Orthorhombic Ca4CuAg3Co2O4S4 from first principles

Ca4CuAg3Co2O4S4 was built from Sr2Cu2CoO2S2 (I4/mmm) by replacing Sr by Ca, then replacing 75% of the Cu by Ag in an ordered pattern.

How was it computed?
VASP relaxed the cell in PBEsol, with PBE PAW potentials (O, S, Ca_sv, Co, Cu, Ag), a 520 eV cutoff, Gaussian smearing of 0.1 eV. That geometry also served for the hybrid HSE06 (VASP).

Computing times, on virtual CPUs of a shared Intel Xeon server
Method | k-points | One run
PBEsol (VASP) | 6×6×6 | 5 min on 16 CPUs
HSE06 (VASP) | 3×3×3 | 70 min on 16 CPUs
One run is the wall time to compute the 18-atom cell from scratch, at fixed geometry with those k-points, plus any analysis of its bands, orbitals and charges, which differs between methods.

A machine-learned potential finds that this structure, once disturbed, distorts and gains at least 22 meV per atom. In a related crystal, the spin moment per atom still moved on a denser k-mesh. The formation energy's elemental references include the S8 molecule. The density of states is a broadened average over interpolated bands, and can be 20% or more from the value at the Fermi level itself. The spins were started parallel, and another order may lie lower. A review of the runs doubts the density of states from PBEsol (VASP), as the average over energy may be far from the value at the Fermi level itself, and can even change the other way.

What does the calculation predict?
Formation energy (eV/atom): PBEsol gives −1.344
Spin moment per atom (μB): PBEsol gives 0.21, HSE06 gives 0.33
Volume per atom (Å³): PBEsol gives 14.76
Density of states within 0.4 eV of E_F (states/eV per atom): PBEsol gives 0.42

It has no band gap in PBEsol, and the states at the Fermi level are mainly Co d. PBEsol+DMFT in the program w2dynamics has no result, as its Monte Carlo chains stayed in different states.

What is known of its stability?
At 0 K, the machine-learned potential MACE-MPA-0 finds it unstable, with imaginary vibration at the zone centre (down to 48i cm⁻¹).

Where are the atoms?
{"space_group": "C222 (No. 21)", "abc_angstrom": [5.401, 18.212, 5.401], "angles": [90, 90, 90], "sites": [["O", "4h", 0, 0.2508, 0.5], ["O", "4g", 0, 0.251, 0], ["S", "8l", 0.2381, 0.0978, 0.7615], ["Co", "4k", 0.25, 0.75, 0.249], ["Ag", "2d", 0, 0, 0.5], ["Ag", "2b", 0, 0.5, 0], ["Ag", "2c", 0, 0.5, 0.5], ["Cu", "2a", 0, 0, 0], ["Ca", "8l", 0.2518, 0.1647, 0.2516]]}